Crystal record: Pb6SeTe5 (C2/m)

The starting structure is that of PbTe (Fm-3m), with 1/6 of the Te replaced by Se in one ordered arrangement.

PBE: plane-wave DFT (Quantum ESPRESSO), gave the structure
HSE06@PBE: hybrid DFT (GPAW), at the PBE geometry
PET-OMAD-S: machine-learned potential, relaxed for itself
GLLB-SC: DFT with a model potential (GPAW), at the PBE geometry

Computing times, on virtual CPUs of a shared server
Method | k-points | One run
PBE (Quantum ESPRESSO) | 5×3×2 | not given
GLLB-SC (GPAW) | 5×3×2 | 3.2 min on 4 CPUs
HSE06@PBE (GPAW) | 3×2×1 | 2.3 min on 4 CPUs
PET-OMAD-S | n/a | under 1 s on 1 CPU
One run is the wall time to compute the 12-atom cell from scratch, at fixed geometry with those k-points, plus any analysis of its bands, orbitals and charges, which differs between methods.

Spin-orbit coupling is left out of the properties listed below, though the crystal holds Pb and Te.

data_Pb6SeTe5
_symmetry_space_group_name_H-M 'C2/m'
_symmetry_Int_Tables_number 12
_cell_length_a 23.882
_cell_length_b 4.601
_cell_length_c 7.961
_cell_angle_alpha 90
_cell_angle_beta 109.37
_cell_angle_gamma 90
loop_
_atom_site_label
_atom_site_fract_x
_atom_site_fract_y
_atom_site_fract_z
Se1 0 0 0
Te1 0.6677 0 0.002
Te2 0 0.5 0.5
Te3 0.1624 0 0.4947
Pb1 0.0813 0 0.7585
Pb2 0.2514 0 0.2577
Pb3 0.5783 0 0.235

Property | Method and value
Band gap (eV) | PBE gives 0.74, HSE06@PBE gives 1.08, GLLB-SC gives 1.47
Formation energy (eV/atom) | PBE gives −0.434, PET-OMAD-S gives −0.395
Volume per atom (Å³) | PBE gives 34.38, PET-OMAD-S gives 32.57
Bulk modulus (GPa) | PET-OMAD-S gives 44

In PBE the gap is direct; the valence edge is mainly Te p and Pb s; the conduction edge is mainly Pb p. The tight-binding model GFN1-xTB disagrees on the bulk modulus, giving 95 GPa.

At 0 K, PET-OMAD-S finds no imaginary vibration in a supercell of 48 atoms.